Relaxed structures: Tl11HgNb4S16

A second Hg atom was put on Tl sites at different distances from the first, in Hg-doped Tl3NbS4. All runs used one cell of 32 atoms, in which the atoms and the lattice relaxed.

Tl11HgNb4S16 (I-4m2), spin-polarized, relaxed in PBEsol:
{"group": "I-4m2", "cell": {"a": 10.751, "c": 14.85}, "sites": [["Hg", "2b", 0, 0, 0.5], ["Nb", "4e", 0, 0, 0.2619], ["Nb", "4f", 0, 0.5, 0.0003], ["S", "8i", 0, 0.1691, 0.8294], ["S", "8i", 0, 0.1744, 0.3508], ["S", "8i", 0, 0.3252, 0.0871], ["S", "8i", 0, 0.3289, 0.5895], ["Tl", "2a", 0, 0, 0], ["Tl", "2c", 0, 0.5, 0.25], ["Tl", "2d", 0, 0.5, 0.75], ["Tl", "8g", 0.2426, 0.2426, 0.5], ["Tl", "8h", 0.2447, 0.2553, 0.25]]}

Tl11HgNb4S16 (I-4m2), spin-polarized, relaxed in r2SCAN:
{"group": "I-4m2", "cell": {"a": 10.967, "c": 15.171}, "sites": [["Hg", "2b", 0, 0, 0.5], ["Nb", "4e", 0, 0, 0.2609], ["Nb", "4f", 0, 0.5, 0], ["S", "8i", 0, 0.1671, 0.8281], ["S", "8i", 0, 0.1714, 0.3483], ["S", "8i", 0, 0.3286, 0.0858], ["S", "8i", 0, 0.3313, 0.5879], ["Tl", "2a", 0, 0, 0], ["Tl", "2c", 0, 0.5, 0.25], ["Tl", "2d", 0, 0.5, 0.75], ["Tl", "8g", 0.2419, 0.2419, 0.5], ["Tl", "8h", 0.2457, 0.2543, 0.25]]}

Tl5HgNb2S8 (C2), close pair, relaxed in PBEsol:
{"group": "C2", "cell": {"a": 14.185, "b": 15.455, "c": 10.159, "beta": 129.57}, "sites": [["Hg", "2a", 0, 0.4753, 0], ["Hg", "2a", 0, 0.7443, 0], ["Nb", "4c", 0.22, 0.7476, 0.9954], ["Nb", "4c", 0.2497, 0.9902, 0.4908], ["S", "4c", 0.0424, 0.6663, 0.8176], ["S", "4c", 0.0727, 0.9126, 0.3468], ["S", "4c", 0.0736, 0.41, 0.3589], ["S", "4c", 0.1099, 0.165, 0.8487], ["S", "4c", 0.2087, 0.8341, 0.1698], ["S", "4c", 0.233, 0.083, 0.3026], ["S", "4c", 0.2388, 0.576, 0.3199], ["S", "4c", 0.2431, 0.8293, 0.8337], ["Tl", "2a", 0, 0.257, 0], ["Tl", "2a", 0, 0.9906, 0], ["Tl", "2b", 0, 0.0357, 0.5], ["Tl", "2b", 0, 0.2768, 0.5], ["Tl", "2b", 0, 0.5424, 0.5], ["Tl", "2b", 0, 0.779, 0.5], ["Tl", "4c", 0.215, 0.4997, 0.9803], ["Tl", "4c", 0.2474, 0.7355, 0.4961]]}

Tl5HgNb2S8 (C2), middle pair, relaxed in PBEsol:
{"group": "C2", "cell": {"a": 14.207, "b": 15.424, "c": 10.093, "beta": 129.38}, "sites": [["Hg", "2a", 0, 0.7516, 0], ["Hg", "2b", 0, 0.2684, 0.5], ["Nb", "4c", 0.221, 0.7432, 0.9955], ["Nb", "4c", 0.249, 0.4921, 0.4938], ["S", "4c", 0.0452, 0.6624, 0.8182], ["S", "4c", 0.0744, 0.412, 0.3398], ["S", "4c", 0.0745, 0.9142, 0.3549], ["S", "4c", 0.1118, 0.1578, 0.8611], ["S", "4c", 0.2056, 0.8323, 0.167], ["S", "4c", 0.2325, 0.5775, 0.2972], ["S", "4c", 0.2382, 0.0825, 0.3169], ["S", "4c", 0.2467, 0.8293, 0.8405], ["Tl", "2a", 0, 0.2476, 0], ["Tl", "2a", 0, 0.491, 0], ["Tl", "2a", 0, 0.9929, 0], ["Tl", "2b", 0, 0.0534, 0.5], ["Tl", "2b", 0, 0.5317, 0.5], ["Tl", "2b", 0, 0.7782, 0.5], ["Tl", "4c", 0.2321, 0.497, 0.9687], ["Tl", "4c", 0.2374, 0.2423, 0.5055]]}

Tl5HgNb2S8 (I-4m2), far pair, relaxed in PBEsol:
{"group": "I-4m2", "cell": {"a": 10.805, "c": 14.498}, "sites": [["Hg", "2b", 0, 0, 0.5], ["Hg", "2c", 0, 0.5, 0.25], ["Nb", "4e", 0, 0, 0.28], ["Nb", "4f", 0, 0.5, 0.0073], ["S", "8i", 0, 0.1647, 0.8148], ["S", "8i", 0, 0.1748, 0.3733], ["S", "8i", 0, 0.3131, 0.0842], ["S", "8i", 0, 0.3338, 0.5868], ["Tl", "2a", 0, 0, 0], ["Tl", "2d", 0, 0.5, 0.75], ["Tl", "8g", 0.2489, 0.2489, 0], ["Tl", "8h", 0.2185, 0.2815, 0.25]]}

Tl5HgNb2S8 (I-4m2), far pair, relaxed in r2SCAN:
{"group": "I-4m2", "cell": {"a": 11.006, "c": 14.926}, "sites": [["Hg", "2b", 0, 0, 0.5], ["Hg", "2c", 0, 0.5, 0.25], ["Nb", "4e", 0, 0, 0.2802], ["Nb", "4f", 0, 0.5, 0.0028], ["S", "8i", 0, 0.1622, 0.8119], ["S", "8i", 0, 0.1708, 0.3728], ["S", "8i", 0, 0.3197, 0.0818], ["S", "8i", 0, 0.334, 0.587], ["Tl", "2a", 0, 0, 0], ["Tl", "2d", 0, 0.5, 0.75], ["Tl", "8g", 0.2491, 0.2491, 0.5], ["Tl", "8h", 0.218, 0.282, 0.25]]}
